Tetragonal AlVTe4 from first principles

AlVTe4 was built from AlVSe4 (I-4; itself made from GeS2 by substitution) by replacing Se by Te.

We optimised the atoms and lattice with plane-wave PBEsol in VASP, keeping the symmetry. For comparison we relaxed it with the machine-learned potential PET-OMat-S.

Computing times, on virtual CPUs of a shared server
Method | k-points | One run
PBEsol (VASP) | 6×6×6 | 2.7 min on 1 CPU
PET-OMat-S | n/a | under 1 s on 1 CPU
One run is the wall time to compute the 6-atom cell from scratch, at fixed geometry with those k-points, plus any analysis of its bands, orbitals and charges, which differs between methods.

The crystal is tetragonal (I-4). Its primitive cell in JSON:
{"lattice_angstrom": [[2.9089, -2.9089, -5.4945], [-2.9089, 2.9089, -5.4945], [2.9089, 2.9089, 5.4945]], "species": ["Al", "V", "Te", "Te", "Te", "Te"], "fractional": [[0.0, 0.0, 0.0], [0.75, 0.25, 0.5], [0.865, 0.8533, 0.4597], [0.5947, 0.135, 0.9883], [0.3936, 0.4053, 0.5403], [0.1467, 0.6064, 0.0117]]}

Al has 4 Te at 2.64 Å; V has 4 Te at 2.49 Å.

At 0 K, PBEsol finds no imaginary vibration at the zone centre.

Property | Method and value
Formation energy (eV/atom) | PBEsol gives −0.076, PET-OMat-S gives −0.168
Volume per atom (Å³) | PBEsol gives 31.00, PET-OMat-S gives 34.43
Bulk modulus (GPa) | PET-OMat-S gives 14
Highest TO phonon at Γ (cm⁻¹) | PBEsol gives 318, PET-OMat-S gives 306

It has no band gap in PBEsol.